Relaxed structures: RhCo4Ga5

A uniaxial stress strained RhCo4Ga5 along [001]. Positive strain is tensile. The atoms and the rest of the lattice relaxed, so that the only stress is the imposed one.

RhCo4Ga5 (P4/mmm), -1% uniaxial strain along [001], spin-polarized, relaxed in PBEsol:
{"group": "P4/mmm", "cell": {"a": 2.899, "c": 14.086}, "sites": [["Co", "2g", 0, 0, 0.2064], ["Co", "2g", 0, 0, 0.4021], ["Ga", "1d", 0.5, 0.5, 0.5], ["Ga", "2h", 0.5, 0.5, 0.11], ["Ga", "2h", 0.5, 0.5, 0.3047], ["Rh", "1a", 0, 0, 0]]}

RhCo4Ga5 (P4/mmm), -1% uniaxial strain along [001], spin-polarized, relaxed in r2SCAN (doubtful):
{"group": "P4/mmm", "cell": {"a": 2.909, "c": 14.166}, "sites": [["Co", "2g", 0, 0, 0.2064], ["Co", "2g", 0, 0, 0.4021], ["Ga", "1d", 0.5, 0.5, 0.5], ["Ga", "2h", 0.5, 0.5, 0.1104], ["Ga", "2h", 0.5, 0.5, 0.3049], ["Rh", "1a", 0, 0, 0]]}

RhCo4Ga5 (P4/mmm), -0.5% uniaxial strain along [001], spin-polarized, relaxed in PBEsol:
{"group": "P4/mmm", "cell": {"a": 2.893, "c": 14.157}, "sites": [["Co", "2g", 0, 0, 0.2064], ["Co", "2g", 0, 0, 0.4021], ["Ga", "1d", 0.5, 0.5, 0.5], ["Ga", "2h", 0.5, 0.5, 0.11], ["Ga", "2h", 0.5, 0.5, 0.3047], ["Rh", "1a", 0, 0, 0]]}

RhCo4Ga5 (P4/mmm), -0.5% uniaxial strain along [001], spin-polarized, relaxed in r2SCAN (doubtful):
{"group": "P4/mmm", "cell": {"a": 2.903, "c": 14.238}, "sites": [["Co", "2g", 0, 0, 0.2063], ["Co", "2g", 0, 0, 0.4021], ["Ga", "1d", 0.5, 0.5, 0.5], ["Ga", "2h", 0.5, 0.5, 0.1104], ["Ga", "2h", 0.5, 0.5, 0.3049], ["Rh", "1a", 0, 0, 0]]}

RhCo4Ga5 (P4/mmm), +0.5% uniaxial strain along [001], spin-polarized, relaxed in PBEsol:
{"group": "P4/mmm", "cell": {"a": 2.882, "c": 14.299}, "sites": [["Co", "2g", 0, 0, 0.2064], ["Co", "2g", 0, 0, 0.4021], ["Ga", "1d", 0.5, 0.5, 0.5], ["Ga", "2h", 0.5, 0.5, 0.11], ["Ga", "2h", 0.5, 0.5, 0.3046], ["Rh", "1a", 0, 0, 0]]}

RhCo4Ga5 (P4/mmm), +0.5% uniaxial strain along [001], spin-polarized, relaxed in r2SCAN (doubtful):
{"group": "P4/mmm", "cell": {"a": 2.891, "c": 14.381}, "sites": [["Co", "2g", 0, 0, 0.2062], ["Co", "2g", 0, 0, 0.4021], ["Ga", "1d", 0.5, 0.5, 0.5], ["Ga", "2h", 0.5, 0.5, 0.1104], ["Ga", "2h", 0.5, 0.5, 0.3048], ["Rh", "1a", 0, 0, 0]]}

RhCo4Ga5 (P4/mmm), +1% uniaxial strain along [001], spin-polarized, relaxed in PBEsol:
{"group": "P4/mmm", "cell": {"a": 2.876, "c": 14.37}, "sites": [["Co", "2g", 0, 0, 0.2064], ["Co", "2g", 0, 0, 0.4022], ["Ga", "1d", 0.5, 0.5, 0.5], ["Ga", "2h", 0.5, 0.5, 0.11], ["Ga", "2h", 0.5, 0.5, 0.3046], ["Rh", "1a", 0, 0, 0]]}

RhCo4Ga5 (P4/mmm), +1% uniaxial strain along [001], spin-polarized, relaxed in r2SCAN (doubtful):
{"group": "P4/mmm", "cell": {"a": 2.886, "c": 14.452}, "sites": [["Co", "2g", 0, 0, 0.2062], ["Co", "2g", 0, 0, 0.4021], ["Ga", "1d", 0.5, 0.5, 0.5], ["Ga", "2h", 0.5, 0.5, 0.1104], ["Ga", "2h", 0.5, 0.5, 0.3049], ["Rh", "1a", 0, 0, 0]]}

RhCo4Ga5 (P4/mmm), +1% uniaxial strain along [001], other dimensions held, spin-polarized, relaxed in PBEsol:
{"group": "P4/mmm", "cell": {"a": 2.888, "c": 14.37}, "sites": [["Co", "2g", 0, 0, 0.2063], ["Co", "2g", 0, 0, 0.4021], ["Ga", "1d", 0.5, 0.5, 0.5], ["Ga", "2h", 0.5, 0.5, 0.1099], ["Ga", "2h", 0.5, 0.5, 0.3046], ["Rh", "1a", 0, 0, 0]]}

RhCo4Ga5 (P4/mmm), +1% uniaxial strain along [001], other dimensions held, spin-polarized, relaxed in r2SCAN (doubtful):
{"group": "P4/mmm", "cell": {"a": 2.897, "c": 14.452}, "sites": [["Co", "2g", 0, 0, 0.2061], ["Co", "2g", 0, 0, 0.402], ["Ga", "1d", 0.5, 0.5, 0.5], ["Ga", "2h", 0.5, 0.5, 0.1103], ["Ga", "2h", 0.5, 0.5, 0.3048], ["Rh", "1a", 0, 0, 0]]}
